Monoclinic PdNiSn4 from first principles

The starting structure is a calculated one from the Alexandria database (agm003735087).

How was it computed?
r2SCAN: meta-GGA DFT (our DFT code), gave the structure
HSE06: hybrid DFT (our DFT code), at the r2SCAN geometry
PBEsol: plane-wave DFT (our DFT code), relaxed for itself

Computing times, on virtual CPUs of a shared Intel Xeon server
Method | k-points | One run
r2SCAN (our DFT code) | 5×5×6 | 3.6 min on 2 CPUs
r2SCAN (GPAW) | 5×5×6 | not given
PBEsol (our DFT code) | 5×5×6 | 2.4 min on 2 CPUs
r2SCAN+rVV10 (our DFT code) | 5×5×6 | 3.6 min on 1 CPU
HSE06 (our DFT code) | 5×5×6 | 2.8 min on 8 CPUs
HSE03 (our DFT code) | 5×5×6 | 3.1 min on 8 CPUs
One run is the wall time to compute the 12-atom cell from scratch, at fixed geometry with those k-points, plus any analysis of its bands, orbitals and charges, which differs between methods.

The properties listed below are for a state with no moment on Ni. HSE06 tends to make a metal's bands too wide and its moments too large, so a GGA is often nearer to measurement. The density of states is a broadened average over interpolated bands, and can be 20% or more from the value at the Fermi level itself.

What does the calculation predict?
Property | Method and value
Formation energy (eV/atom) | r2SCAN gives −0.121, PBEsol gives −0.234
Volume per atom (Å³) | r2SCAN gives 21.15, PBEsol gives 20.72
Density of states within 0.4 eV of E_F (states/eV per atom) | r2SCAN gives 0.35, HSE06 gives 0.29, PBEsol gives 0.36
Highest phonon at Γ (cm⁻¹) | PBEsol gives 234

It has no band gap in r2SCAN. It has none in HSE06 or HSE03 either. The machine-learned potential PET-OMat-S has no result, as it relaxes the parent to another structure.

Where are the atoms?
The crystal is monoclinic (P21/c). Its primitive cell in POSCAR format:
PdNiSn4
1.0
7.0156 0 0.0191
0 7.0339 0
-0.0725 0 5.1433
Ni Pd Sn
2 2 8
Direct
0 0.5 0.5
0 0 0
0.5 0.5 0
0.5 0 0.5
0.1434 0.6416 0.9488
0.8566 0.3584 0.0512
0.8566 0.1416 0.5512
0.1434 0.8584 0.4488
0.3394 0.1297 0.9761
0.6606 0.8703 0.0239
0.6606 0.6297 0.5239
0.3394 0.3703 0.4761